Crystal record: SnGe2S3 (P3m1)

This crystal was modelled from SnGe2Te3 (Cm; itself made from GeTe by substitution) by replacing Te by S.

The geometry is from PBEsol (GPAW, 550 eV cutoff) under symmetry constraints. Single-point runs followed with the hybrid PBE0 (PySCF). Values from r2SCAN (VASP) follow a separate relaxation.

Computing times, on virtual CPUs of a shared server
Method | k-points | One run
PBEsol (GPAW) | 8×8×3 | 1.7 min on 2 CPUs
r2SCAN (VASP) | 8×8×3 | not given
PBE0 (PySCF) | 4×4×2 | not given
One run is the wall time to compute the 6-atom cell from scratch, at fixed geometry with those k-points, plus any analysis of its bands, orbitals and charges, which differs between methods.

The PBE0 k-mesh misses a band edge, which was reached by a step of 0.43 eV along the PBEsol bands. The formation energy's elemental references include the S8 molecule.

The crystal is trigonal (P3m1). Its primitive cell in JSON:
{"lattice_angstrom": [[3.3308, -1.9235, 0.0733], [3.3308, 1.9235, 0.0733], [-0.2124, 0.0, 9.6452]], "species": ["Ge", "Ge", "Sn", "S", "S", "S"], "fractional": [[0.014, 0.014, 0.9959], [0.3473, 0.3473, 0.6813], [0.6807, 0.6807, 0.3394], [0.3473, 0.3473, 0.136], [0.014, 0.014, 0.5058], [0.6807, 0.6807, 0.8206]]}

Sn has 6 S at 2.74 to 2.96 Å; Ge has 6 S at 2.60 to 2.79 Å.

The polar vibrations of monochalcogenides of Ge, Sn or Pb are sensitive to the pseudopotential, the basis and, with a narrow gap or none, the k-mesh. Under one functional, two programs can differ on them by tens of cm⁻¹, and even on whether the cell is stable, so a difference between methods needn't come from the functional. At 0 K, PBEsol finds no imaginary vibration at the zone centre.

Property | Method and value
Band gap (eV) | PBE0 gives 0.51, r2SCAN gives 0.42
Formation energy (eV/atom) | PBEsol gives −0.344, r2SCAN gives −0.245
Volume per atom (Å³) | PBEsol gives 20.61, r2SCAN gives 22.70
Bulk modulus (GPa) | PBEsol gives 52
Shear modulus (GPa) | PBEsol gives 31

The machine-learned potential PET-MAD-S 1.6 has no result, as it relaxes the crystal to another structure.